Al5Sb3Se3 (Pmm2)

The starting structure is a calculated one from the Alexandria database (agm005686988).

How was it computed?
HSE06: hybrid DFT (VASP), gave the structure
r2SCAN: meta-GGA DFT (VASP), relaxed for itself
SevenNet-l3i5: machine-learned potential, relaxed for itself

Computing times, on virtual CPUs of a shared AMD EPYC server
Method | k-points | One run
HSE06 (VASP) | 5×2×3 | 4.9 min on 12 CPUs
r2SCAN (VASP) | 6×2×4 | 4.5 min on 1 CPU
r2SCAN+D4 (VASP) | 6×2×4 | 5.5 min on 1 CPU
HLE17 (VASP) | 6×2×4 | 6.2 min on 1 CPU
RS-DDH (VASP) | 3×1×2 | 2.7 min on 1 CPU
SevenNet-l3i5 | n/a | under 1 s on 1 CPU
One run is the wall time to compute the 11-atom cell from scratch, at fixed geometry with those k-points, plus any analysis of its bands, orbitals and charges, which differs between methods. One run of RS-DDH (VASP) leaves out the run for its permittivity. Semilocal runs correct the energies, forces and stresses of HSE06 (VASP) for a coarse k-mesh, and a single run's time leaves them out.

Spin-orbit coupling is left out of the properties listed below, though the crystal holds Sb. The HSE06 k-mesh is coarse, which can put its gap about 0.05 eV off.

Where are the atoms?
The crystal is orthorhombic (Pmm2). Its primitive cell in extended XYZ format, in Å:
11
Lattice="0 0 4.1601 12.4557 0 0 0 6.0347 0" pbc="T T T"
Al 0 0.001 0
Al 4.337 0.285 0
Al 8.119 0.285 0
Al 2.243 3.043 2.08
Al 10.213 3.043 2.08
Se 6.228 4.977 0
Se 4.257 1.694 2.08
Se 8.199 1.694 2.08
Sb 0 1.61 2.08
Sb 2.262 4.646 0
Sb 10.194 4.646 0

What is known of its stability?
At 0 K, PBEsol in the program VASP finds no imaginary vibration at the zone centre.

What does the calculation predict?
Property | HSE06 | r2SCAN | SevenNet-l3i5
Band gap (eV) | 1.44 | 1.12 | n/a
Formation energy (eV/atom) | −0.569 | −0.555 | −0.440
Volume per atom (Å³) | 28.43 | 28.47 | 29.44
Bulk modulus (GPa) | n/a | n/a | 32
Harmonic-mean electron mass (m_e) | 0.240 | 0.253 | n/a
Harmonic-mean hole mass (m_e) | 0.28 | 0.29 | n/a

In HSE06 the gap is direct; the valence edge is mainly Sb p. PBEsol in the program VASP disagrees on the band gap, giving 0.62 eV. Local-orbital LDA in the program PySCF disagrees on the band gap, giving 0.72 eV.